Relaxed structures: BaCd2P2

In BaCd2P2, every Cd atom was replaced by Mg or Pb. Each began in the structure of BaCd2P2, and the atoms and the lattice relaxed within its symmetry.

BaCd2P2 (P-3m1), relaxed in PBEsol (GPAW):
{"group": "P-3m1", "cell": {"a": 4.37, "c": 7.483}, "sites": [["Ba", "1a", 0, 0, 0], ["Cd", "2d", "1/3", "2/3", 0.6311], ["P", "2d", "1/3", "2/3", 0.2666]]}

BaMg2P2 (P-3m1), relaxed in PBEsol (GPAW):
{"group": "P-3m1", "cell": {"a": 4.348, "c": 7.518}, "sites": [["Ba", "1a", 0, 0, 0], ["Mg", "2d", "1/3", "2/3", 0.6239], ["P", "2d", "1/3", "2/3", 0.2744]]}

BaMg2P2 (P-3m1), relaxed in LDA (SIESTA):
{"group": "P-3m1", "cell": {"a": 4.327, "c": 7.441}, "sites": [["Ba", "1a", 0, 0, 0], ["Mg", "2d", "1/3", "2/3", 0.6247], ["P", "2d", "1/3", "2/3", 0.2722]]}

BaPb2P2 (P-3m1), relaxed in PBEsol (GPAW):
{"group": "P-3m1", "cell": {"a": 5.063, "c": 6.656}, "sites": [["Ba", "1a", 0, 0, 0], ["P", "2d", "1/3", "2/3", 0.2556], ["Pb", "2d", "1/3", "2/3", 0.6656]]}

BaPb2P2 (P-3m1), relaxed in r2SCAN (VASP):
{"group": "P-3m1", "cell": {"a": 5.125, "c": 6.835}, "sites": [["Ba", "1a", 0, 0, 0], ["P", "2d", "1/3", "2/3", 0.2564], ["Pb", "2d", "1/3", "2/3", 0.659]]}

BaPb2P2 (P-3m1), relaxed in LDA (SIESTA):
{"group": "P-3m1", "cell": {"a": 5.045, "c": 6.556}, "sites": [["Ba", "1a", 0, 0, 0], ["P", "2d", "1/3", "2/3", 0.2506], ["Pb", "2d", "1/3", "2/3", 0.6696]]}

BaMg2P2 (P-3m1), held on the lattice of BaCd2P2, relaxed in PBEsol (GPAW):
{"group": "P-3m1", "cell": {"a": 4.37, "c": 7.483}, "sites": [["Ba", "1a", 0, 0, 0], ["Mg", "2d", "1/3", "2/3", 0.6243], ["P", "2d", "1/3", "2/3", 0.274]]}

BaMg2P2 (P-3m1), held on the lattice of BaCd2P2, relaxed in r2SCAN (VASP):
{"group": "P-3m1", "cell": {"a": 4.426, "c": 7.601}, "sites": [["Ba", "1a", 0, 0, 0], ["Mg", "2d", "1/3", "2/3", 0.6225], ["P", "2d", "1/3", "2/3", 0.2779]]}

BaMg2P2 (P-3m1), held on the lattice of BaCd2P2, relaxed in LDA (SIESTA):
{"group": "P-3m1", "cell": {"a": 4.335, "c": 7.391}, "sites": [["Ba", "1a", 0, 0, 0], ["Mg", "2d", "1/3", "2/3", 0.6252], ["P", "2d", "1/3", "2/3", 0.2716]]}
